Computed properties of TiWCr2C2 (P4mm)

The starting structure is that of NbCrN (P4/nmm), with Nb replaced by equal parts of Ti and W and N replaced by C in one ordered arrangement.

PBEsol: plane-wave DFT (VASP), gave the structure
MACE-MPA-0: machine-learned potential, relaxed for itself

Computing times, on virtual CPUs of a shared server
Method | k-points | One run
PBEsol (VASP) | 13×13×6 | 2.8 min on 1 CPU
MACE-MPA-0 | n/a | under 1 s on 1 CPU
One run is the wall time to compute the 6-atom cell from scratch, at fixed geometry with those k-points, plus any analysis of its bands, orbitals and charges, which differs between methods.

The density of states is a broadened average over interpolated bands, and can be 20% or more from the value at the Fermi level itself. The properties listed below are for a state with no moment on Cr. The formation energy's elemental references include diamond-cubic C.

data_TiWCr2C2
_symmetry_space_group_name_H-M 'P4mm'
_symmetry_Int_Tables_number 99
_cell_length_a 3.021
_cell_length_b 3.021
_cell_length_c 7.005
_cell_angle_alpha 90
_cell_angle_beta 90
_cell_angle_gamma 90
loop_
_atom_site_label
_atom_site_fract_x
_atom_site_fract_y
_atom_site_fract_z
C1 0 0 0.1489
C2 0.5 0.5 0.8499
Ti1 0 0 0.8492
Cr1 0 0 0.4251
Cr2 0.5 0.5 0.5775
W1 0.5 0.5 0.1494

Property | PBEsol | MACE-MPA-0
Formation energy (eV/atom) | −0.342 | −0.352
Volume per atom (Å³) | 10.65 | 10.84
Bulk modulus (GPa) | 291 | 282
Density of states at E_F (states/eV per atom) | 0.60 | n/a
Shear modulus (GPa) | 169 | 144
Debye temperature from elasticity (K) | 640 | 593
Highest phonon at Γ (cm⁻¹) | 730 | 624

It has no band gap in PBEsol.

At 0 K, PBEsol finds no imaginary vibration at the zone centre.